Relaxed structures: NiCuIn

In NiCuIn, every Ni atom was replaced by Co, Pd or Ag. Each began in the structure of NiCuIn, and the atoms and the lattice relaxed within its symmetry.

CoCuIn (P3m1), unstable to distortion according to a learned potential, relaxed in LDA (VASP):
{"group": "P3m1", "cell": {"a": 4.194, "c": 5.204}, "sites": [["Co", "1a", 0, 0, 0.5057], ["Co", "1b", "1/3", "2/3", 0.8313], ["Cu", "1a", 0, 0, 0.9983], ["Cu", "1c", "2/3", "1/3", 0.1616], ["In", "1b", "1/3", "2/3", 0.321], ["In", "1c", "2/3", "1/3", 0.6821]]}

PdCuIn (P3m1), unstable to distortion according to a learned potential, relaxed in LDA (VASP):
{"group": "P3m1", "cell": {"a": 4.371, "c": 5.429}, "sites": [["Cu", "1a", 0, 0, 0.0119], ["Cu", "1c", "2/3", "1/3", 0.1628], ["In", "1b", "1/3", "2/3", 0.3099], ["In", "1c", "2/3", "1/3", 0.6854], ["Pd", "1a", 0, 0, 0.5021], ["Pd", "1b", "1/3", "2/3", 0.8279]]}

AgCuIn (P3m1), unstable to distortion according to a learned potential, relaxed in LDA (VASP):
{"group": "P3m1", "cell": {"a": 4.489, "c": 5.503}, "sites": [["Ag", "1a", 0, 0, 0.5004], ["Ag", "1b", "1/3", "2/3", 0.8135], ["Cu", "1a", 0, 0, 0.0138], ["Cu", "1c", "2/3", "1/3", 0.1801], ["In", "1b", "1/3", "2/3", 0.2936], ["In", "1c", "2/3", "1/3", 0.6985]]}

PdCuIn (P3m1), held on the lattice of NiCuIn, relaxed in LDA (VASP):
{"group": "P3m1", "cell": {"a": 4.212, "c": 5.227}, "sites": [["Cu", "1a", 0, 0, 0.0117], ["Cu", "1c", "2/3", "1/3", 0.1622], ["In", "1b", "1/3", "2/3", 0.3118], ["In", "1c", "2/3", "1/3", 0.6825], ["Pd", "1a", 0, 0, 0.5018], ["Pd", "1b", "1/3", "2/3", 0.83]]}
